Crystal record: In4Ga3As6Sb (R3m)

The starting structure is that of InAs (F-43m), with 3/7 of the In replaced by Ga and 1/7 of the As replaced by Sb in one ordered arrangement.

How was it computed?
The geometry is from r2SCAN (our DFT code, 500 eV cutoff) under symmetry constraints. Single-point runs followed with the hybrid HISS+SOC (our DFT code). Values from PBEsol (our DFT code) and the machine-learned potential SevenNet-l3i5 follow a separate relaxation.

Computing times, on virtual CPUs of a shared AMD EPYC server
Method | k-points | One run
r2SCAN (our DFT code) | 7×7×7 | 3.4 min on 2 CPUs
r2SCAN (VASP) | 7×7×7 | not given
PBEsol (our DFT code) | 7×7×7 | 4.2 min on 2 CPUs
r2SCAN+SOC (our DFT code) | 7×7×7 | 2.3 min on 8 CPUs
HISS+SOC (our DFT code) | 4×4×4 | 4.6 min on 16 CPUs
HSE06 (our DFT code) | 7×7×7 | 2 min on 16 CPUs
SevenNet-l3i5 | n/a | under 1 s on 1 CPU
One run is the wall time to compute the 14-atom cell from scratch, at fixed geometry with those k-points, plus any analysis of its bands, orbitals and charges, which differs between methods.

HISS is a doubly range-separated hybrid on PBE, with exact exchange only at middle range.

Where are the atoms?
The crystal is trigonal (R3m). Its primitive cell in POSCAR format:
In4Ga3As6Sb
1.0
2.1185 3.6693 0
-2.1185 3.6693 0
0 -2.4462 24.2547
Ga As In Sb
3 6 4 1
Direct
0.1786 0.1786 0.5357
0.4626 0.4626 0.3878
0.0363 0.0363 0.1089
0.0026 0.0026 0.0078
0.287 0.287 0.861
0.5713 0.5713 0.7139
0.8554 0.8554 0.5662
0.429 0.429 0.2869
0.7131 0.7131 0.1394
0.3232 0.3232 0.9696
0.6075 0.6075 0.8226
0.8918 0.8918 0.6755
0.7495 0.7495 0.2485
0.142 0.142 0.4261

In has 4 As at 2.62 to 2.65 Å.

What does the calculation predict?
Property | r2SCAN | HISS+SOC | PBEsol | SevenNet-l3i5
Band gap (eV) | 0.00 | 0.14 | 0.00 | n/a
Formation energy (eV/atom) | −0.360 | n/a | −0.194 | −0.237
Volume per atom (Å³) | 26.93 | n/a | 26.68 | 27.97
Bulk modulus (GPa) | n/a | n/a | n/a | 47

It has no band gap in r2SCAN. The tight-binding model GFN1-xTB has no result, as it failed a test of convergence.

What is known of its stability?
At 0 K, SevenNet-l3i5 finds no imaginary vibration in a supercell of 56 atoms.